Relaxed structures: Ti2P

One point defect at a time was put into Ti2P: Ti-on-P antisite (site 1 of 2); P vacancy (site 2 of 2); Ti vacancy (11-fold site). The perfect cell has 27 atoms. Its lattice was held, and the atoms relaxed.

A neutral Ti-on-P antisite (site 1 of 2) in Ti2P (P-62m), 27-atom cell, relaxed in PBE (Quantum ESPRESSO):
{"group": "R3", "cell": {"a": 11.468, "c": 10.522}, "sites": [["P", "3a", 0, 0, 0.0138], ["P", "3a", 0, 0, 0.6675], ["P", "9b", 0.0004, 0.673, 0.6662], ["P", "9b", 0.0058, 0.3343, 0.5033], ["Ti", "3a", 0, 0, 0.2722], ["Ti", "9b", 0.06, 0.8666, 0.8392], ["Ti", "9b", 0.0653, 0.8657, 0.5006], ["Ti", "9b", 0.0717, 0.8439, 0.1625], ["Ti", "9b", 0.1699, 0.4212, 0.3338], ["Ti", "9b", 0.1702, 0.4194, 0.6757], ["Ti", "9b", 0.1733, 0.4203, 0.0008]]}

A neutral P vacancy (site 2 of 2) in Ti2P (P-62m), 27-atom cell, relaxed in PBE (Quantum ESPRESSO):
{"group": "R3m", "cell": {"a": 11.468, "c": 10.522}, "sites": [["P", "3a", 0, 0, 0.4916], ["P", "3a", 0, 0, 0.8418], ["P", "18c", 0.0006, 0.3349, 0.3333], ["Ti", "9b", 0.047, 0.5235, 0.8316], ["Ti", "9b", 0.0634, 0.5317, 0.1654], ["Ti", "9b", 0.0644, 0.5322, 0.5027], ["Ti", "9b", 0.1611, 0.0805, 0.3135], ["Ti", "9b", 0.1615, 0.0807, 0.0202], ["Ti", "9b", 0.1659, 0.083, 0.6666]]}

A neutral Ti vacancy (11-fold site) in Ti2P (P-62m), 27-atom cell, relaxed in PBE (Quantum ESPRESSO):
26
Lattice="6.6212 0 3.5074 -3.3106 5.7341 3.5074 -3.3106 -5.7341 3.5074" pbc="T T T"
P 0.123 0 1.718
P -0.013 -3.732 3.514
Ti -0.864 -1.399 3.467
Ti 1.798 0 3.487
Ti -0.864 1.399 3.467
P -0.013 3.732 3.514
Ti -2.722 0 5.225
Ti -1.993 -3.382 5.256
Ti 1.332 -2.273 5.264
P -0.006 0 5.266
Ti 3.908 0 5.273
Ti 1.332 2.273 5.264
Ti -1.993 3.382 5.256
Ti 2.405 -4.336 6.982
P -0.029 -3.722 7.003
P 3.291 -1.962 7.014
Ti 1.72 0 6.971
P 3.291 1.962 7.014
P -0.029 3.722 7.003
Ti 2.405 4.336 6.982
Ti -0.918 -1.379 7.1
Ti -4.758 0 7.081
Ti -0.918 1.379 7.1
Ti 1.336 -2.327 8.771
P 0.168 0 8.811
Ti 1.336 2.327 8.771
